Relaxed structures: La3In2Ga

A uniaxial stress strained La3In2Ga along [11-20]. Positive strain is tensile. Indices refer to the conventional cell of the ordered crystal (P-3m1). On the cubic axes of the simpler crystal in which Ga and In aren't told apart, [11-20] is of the type <110>. The atoms and the rest of the lattice relaxed, so that the only stress is the imposed one.

La3In2Ga (P-3m1), relaxed in r2SCAN+D3(BJ):
{"group": "P-3m1", "cell": {"a": 5.471, "c": 6.73}, "sites": [["Ga", "1b", 0, 0, 0.5], ["In", "2d", "1/3", "2/3", 0.8468], ["La", "1a", 0, 0, 0], ["La", "2d", "1/3", "2/3", 0.351]]}

La3In2Ga (P-3m1), -1.5% uniaxial strain along [11-20], relaxed in r2SCAN:
{"group": "C2/m", "cell": {"a": 9.615, "b": 5.423, "c": 6.779, "beta": 90.94}, "sites": [["Ga", "2c", 0, 0, 0.5], ["In", "4i", 0.1678, 0.5, 0.8464], ["La", "2a", 0, 0, 0], ["La", "4i", 0.166, 0.5, 0.3508]]}

La3In2Ga (P-3m1), -1.5% uniaxial strain along [11-20], relaxed in PBEsol:
{"group": "C2/m", "cell": {"a": 9.471, "b": 5.339, "c": 6.671, "beta": 91.04}, "sites": [["Ga", "2c", 0, 0, 0.5], ["In", "4i", 0.1676, 0.5, 0.8459], ["La", "2a", 0, 0, 0], ["La", "4i", 0.1662, 0.5, 0.35]]}

La3In2Ga (P-3m1), -1.5% uniaxial strain along [11-20], relaxed in r2SCAN+D3(BJ):
{"group": "C2/m", "cell": {"a": 9.556, "b": 5.389, "c": 6.74, "beta": 90.98}, "sites": [["Ga", "2c", 0, 0, 0.5], ["In", "4i", 0.1678, 0.5, 0.8473], ["La", "2a", 0, 0, 0], ["La", "4i", 0.1661, 0.5, 0.3515]]}

La3In2Ga (P-3m1), -1.5% uniaxial strain along [11-20], relaxed in HSE06:
{"group": "C2/m", "cell": {"a": 9.598, "b": 5.421, "c": 6.781, "beta": 90.76}, "sites": [["Ga", "2c", 0, 0, 0.5], ["In", "4i", 0.1676, 0.5, 0.8435], ["La", "2a", 0, 0, 0], ["La", "4i", 0.1659, 0.5, 0.3478]]}

La3In2Ga (P-3m1), -0.75% uniaxial strain along [11-20], relaxed in r2SCAN:
{"group": "C2/m", "cell": {"a": 9.574, "b": 5.464, "c": 6.773, "beta": 90.44}, "sites": [["Ga", "2c", 0, 0, 0.5], ["In", "4i", 0.1672, 0.5, 0.8462], ["La", "2a", 0, 0, 0], ["La", "4i", 0.1663, 0.5, 0.3506]]}

La3In2Ga (P-3m1), -0.75% uniaxial strain along [11-20], relaxed in PBEsol:
{"group": "C2/m", "cell": {"a": 9.428, "b": 5.38, "c": 6.666, "beta": 90.49}, "sites": [["Ga", "2c", 0, 0, 0.5], ["In", "4i", 0.1671, 0.5, 0.8458], ["La", "2a", 0, 0, 0], ["La", "4i", 0.1664, 0.5, 0.3498]]}

La3In2Ga (P-3m1), -0.75% uniaxial strain along [11-20], relaxed in r2SCAN+D3(BJ):
{"group": "C2/m", "cell": {"a": 9.514, "b": 5.43, "c": 6.735, "beta": 90.46}, "sites": [["Ga", "2c", 0, 0, 0.5], ["In", "4i", 0.1672, 0.5, 0.847], ["La", "2a", 0, 0, 0], ["La", "4i", 0.1664, 0.5, 0.3512]]}

La3In2Ga (P-3m1), -0.75% uniaxial strain along [11-20], relaxed in HSE06:
{"group": "C2/m", "cell": {"a": 9.563, "b": 5.462, "c": 6.777, "beta": 90.36}, "sites": [["Ga", "2c", 0, 0, 0.5], ["In", "4i", 0.1671, 0.5, 0.8432], ["La", "2a", 0, 0, 0], ["La", "4i", 0.1663, 0.5, 0.3475]]}

La3In2Ga (P-3m1), +0.75% uniaxial strain along [11-20], relaxed in r2SCAN:
{"group": "C2/m", "cell": {"a": 9.502, "b": 5.547, "c": 6.761, "beta": 90.39}, "sites": [["Ga", "2c", 0, 0, 0.5], ["In", "4i", 0.1661, 0.5, 0.1541], ["La", "2a", 0, 0, 0], ["La", "4i", 0.167, 0.5, 0.6498]]}

La3In2Ga (P-3m1), +0.75% uniaxial strain along [11-20], relaxed in PBEsol:
{"group": "C2/m", "cell": {"a": 9.351, "b": 5.461, "c": 6.654, "beta": 90.44}, "sites": [["Ga", "2c", 0, 0, 0.5], ["In", "4i", 0.1662, 0.5, 0.1545], ["La", "2a", 0, 0, 0], ["La", "4i", 0.167, 0.5, 0.6505]]}

La3In2Ga (P-3m1), +0.75% uniaxial strain along [11-20], relaxed in r2SCAN+D3(BJ):
{"group": "C2/m", "cell": {"a": 9.439, "b": 5.512, "c": 6.724, "beta": 90.41}, "sites": [["Ga", "2c", 0, 0, 0.5], ["In", "4i", 0.1661, 0.5, 0.1534], ["La", "2a", 0, 0, 0], ["La", "4i", 0.167, 0.5, 0.6492]]}

La3In2Ga (P-3m1), +0.75% uniaxial strain along [11-20], relaxed in HSE06:
{"group": "C2/m", "cell": {"a": 9.501, "b": 5.544, "c": 6.765, "beta": 90.34}, "sites": [["Ga", "2c", 0, 0, 0.5], ["In", "4i", 0.1662, 0.5, 0.157], ["La", "2a", 0, 0, 0], ["La", "4i", 0.167, 0.5, 0.6528]]}

La3In2Ga (P-3m1), +1.5% uniaxial strain along [11-20], relaxed in r2SCAN:
{"group": "C2/m", "cell": {"a": 9.469, "b": 5.588, "c": 6.755, "beta": 90.75}, "sites": [["Ga", "2c", 0, 0, 0.5], ["In", "4i", 0.1656, 0.5, 0.1542], ["La", "2a", 0, 0, 0], ["La", "4i", 0.1674, 0.5, 0.6499]]}

La3In2Ga (P-3m1), +1.5% uniaxial strain along [11-20], relaxed in PBEsol:
{"group": "C2/m", "cell": {"a": 9.315, "b": 5.501, "c": 6.649, "beta": 90.84}, "sites": [["Ga", "2c", 0, 0, 0.5], ["In", "4i", 0.1658, 0.5, 0.1545], ["La", "2a", 0, 0, 0], ["La", "4i", 0.1672, 0.5, 0.6506]]}

La3In2Ga (P-3m1), +1.5% uniaxial strain along [11-20], relaxed in r2SCAN+D3(BJ):
{"group": "C2/m", "cell": {"a": 9.406, "b": 5.553, "c": 6.718, "beta": 90.79}, "sites": [["Ga", "2c", 0, 0, 0.5], ["In", "4i", 0.1656, 0.5, 0.1534], ["La", "2a", 0, 0, 0], ["La", "4i", 0.1673, 0.5, 0.6493]]}

La3In2Ga (P-3m1), +1.5% uniaxial strain along [11-20], relaxed in HSE06:
{"group": "C2/m", "cell": {"a": 9.474, "b": 5.586, "c": 6.758, "beta": 90.65}, "sites": [["Ga", "2c", 0, 0, 0.5], ["In", "4i", 0.1658, 0.5, 0.157], ["La", "2a", 0, 0, 0], ["La", "4i", 0.1674, 0.5, 0.6529]]}

La3In2Ga (P-3m1), +1.5% uniaxial strain along [11-20], other dimensions held, relaxed in r2SCAN:
{"group": "C2/m", "cell": {"a": 9.535, "b": 5.588, "c": 6.768, "beta": 90.0}, "sites": [["Ga", "2c", 0, 0, 0.5], ["In", "4i", 0.1658, 0.5, 0.1546], ["La", "2a", 0, 0, 0], ["La", "4i", 0.1674, 0.5, 0.6503]]}

La3In2Ga (P-3m1), +1.5% uniaxial strain along [11-20], other dimensions held, relaxed in PBEsol:
{"group": "C2/m", "cell": {"a": 9.388, "b": 5.501, "c": 6.66, "beta": 90.0}, "sites": [["Ga", "2c", 0, 0, 0.5], ["In", "4i", 0.1659, 0.5, 0.1549], ["La", "2a", 0, 0, 0], ["La", "4i", 0.1673, 0.5, 0.651]]}

La3In2Ga (P-3m1), +1.5% uniaxial strain along [11-20], other dimensions held, relaxed in r2SCAN+D3(BJ):
{"group": "C2/m", "cell": {"a": 9.475, "b": 5.553, "c": 6.729, "beta": 90.0}, "sites": [["Ga", "2c", 0, 0, 0.5], ["In", "4i", 0.1658, 0.5, 0.1539], ["La", "2a", 0, 0, 0], ["La", "4i", 0.1673, 0.5, 0.6498]]}

La3In2Ga (P-3m1), +1.5% uniaxial strain along [11-20], other dimensions held, relaxed in HSE06:
{"group": "C2/m", "cell": {"a": 9.532, "b": 5.586, "c": 6.772, "beta": 90.0}, "sites": [["Ga", "2c", 0, 0, 0.5], ["In", "4i", 0.1659, 0.5, 0.1573], ["La", "2a", 0, 0, 0], ["La", "4i", 0.1674, 0.5, 0.6531]]}
